Relaxed structures: Ni9Al2Si

In Ni9Al2Si, a fraction x of the Si atoms was replaced by Ga. Every composition used one cell of 24 atoms with 2 of these sites, and the atoms and the lattice relaxed.

Ni18Al4GaSi (I4/mmm), spin-polarized, relaxed in PBEsol (VASP):
{"group": "I4/mmm", "cell": {"a": 4.968, "c": 21.036}, "sites": [["Al", "4e", 0, 0, 0.1659], ["Al", "4e", 0, 0, 0.3332], ["Ga", "2a", 0, 0, 0], ["Ni", "4c", 0, 0.5, 0], ["Ni", "8f", 0.25, 0.25, 0.25], ["Ni", "8g", 0, 0.5, 0.1659], ["Ni", "16m", 0.2472, 0.2472, 0.4181], ["Si", "2b", 0, 0, 0.5]]}

Ni9Al2Ga (P4/mmm), spin-polarized, relaxed in r2SCAN (VASP):
{"group": "P4/mmm", "cell": {"a": 3.53, "c": 10.594}, "sites": [["Al", "2h", 0.5, 0.5, 0.3337], ["Ga", "1c", 0.5, 0.5, 0], ["Ni", "1a", 0, 0, 0], ["Ni", "2e", 0, 0.5, 0.5], ["Ni", "2g", 0, 0, 0.3336], ["Ni", "4i", 0, 0.5, 0.1675]]}

Ni9Al2Ga (P4/mmm), spin-polarized, relaxed in PBEsol (VASP):
{"group": "P4/mmm", "cell": {"a": 3.524, "c": 10.555}, "sites": [["Al", "2h", 0.5, 0.5, 0.3335], ["Ga", "1c", 0.5, 0.5, 0], ["Ni", "1a", 0, 0, 0], ["Ni", "2e", 0, 0.5, 0.5], ["Ni", "2g", 0, 0, 0.3336], ["Ni", "4i", 0, 0.5, 0.1673]]}
